Relaxed structures: Zr2SiGe

Biaxial strain was applied to Zr2SiGe in the (001) plane. Positive strain is tensile. Indices refer to the conventional cell of the ordered crystal (Pmn21). The atoms and the rest of the lattice relaxed, so that the only stress is the imposed one.

Zr2SiGe (Pmn21), -1% biaxial strain in the (001) plane, relaxed in PBEsol:
{"group": "Pmn2_1", "cell": {"a": 3.785, "b": 6.925, "c": 5.351}, "sites": [["Ge", "2a", 0, 0.7047, 0.6429], ["Si", "2a", 0, 0.2041, 0.8545], ["Zr", "2a", 0, 0.0726, 0.3751], ["Zr", "2a", 0, 0.5782, 0.1275]]}

Zr2SiGe (Pmn21), -2% biaxial strain in the (001) plane, relaxed in PBEsol:
{"group": "Pmn2_1", "cell": {"a": 3.747, "b": 6.855, "c": 5.381}, "sites": [["Ge", "2a", 0, 0.7044, 0.6417], ["Si", "2a", 0, 0.2037, 0.8557], ["Zr", "2a", 0, 0.0743, 0.3767], ["Zr", "2a", 0, 0.5798, 0.126]]}

Zr2SiGe (Pmn21), -3% biaxial strain in the (001) plane, relaxed in PBEsol:
{"group": "Pmn2_1", "cell": {"a": 3.709, "b": 6.785, "c": 5.412}, "sites": [["Ge", "2a", 0, 0.7041, 0.6405], ["Si", "2a", 0, 0.2034, 0.8567], ["Zr", "2a", 0, 0.0758, 0.3783], ["Zr", "2a", 0, 0.5814, 0.1245]]}

Zr2SiGe (Pmn21), -3% biaxial strain in the (001) plane, other dimensions held, relaxed in PBEsol:
{"group": "Pmn2_1", "cell": {"a": 3.709, "b": 6.785, "c": 5.323}, "sites": [["Ge", "2a", 0, 0.7044, 0.6412], ["Si", "2a", 0, 0.2038, 0.8562], ["Zr", "2a", 0, 0.0746, 0.377], ["Zr", "2a", 0, 0.58, 0.1255]]}
